Relaxed structures: NaAlSi2O6

In NaAlSi2O6, a fraction x of the Al atoms was replaced by Ga. Every composition used one cell of 20 atoms with 2 of these sites, and the atoms and the lattice relaxed.

NaGaSi2O6 (C2/c), relaxed in PBE (Quantum ESPRESSO):
{"group": "C2/c", "cell": {"a": 9.718, "b": 8.828, "c": 5.342, "beta": 107.91}, "sites": [["Ga", "4e", 0, 0.1002, 0.25], ["Na", "4e", 0, 0.2996, 0.75], ["O", "8f", 0.1121, 0.0784, 0.6328], ["O", "8f", 0.1412, 0.2428, 0.1984], ["O", "8f", 0.1485, 0.491, 0.4932], ["Si", "8f", 0.2095, 0.4094, 0.2697]]}
